Relaxed structures: Zn2Ga3AlO8

Biaxial strain was applied to Zn2Ga3AlO8 in the (0001) plane. Positive strain is tensile. Indices refer to the conventional cell of the ordered crystal (R-3m). On the cubic axes of the simpler crystal in which Al and Ga aren't told apart, (0001) is of the type {111}. The atoms and the rest of the lattice relaxed, so that the only stress is the imposed one.

Zn2Ga3AlO8 (R-3m), -1.5% biaxial strain in the (0001) plane, relaxed in PBEsol (VASP):
{"group": "R-3m", "cell": {"a": 5.789, "c": 14.424}, "sites": [["Al", "3b", 0, 0, 0.5], ["Ga", "9e", 0, 0.5, 0], ["O", "6c", 0, 0, 0.2619], ["O", "18h", 0.0349, 0.5175, 0.2505], ["Zn", "6c", 0, 0, 0.1261]]}
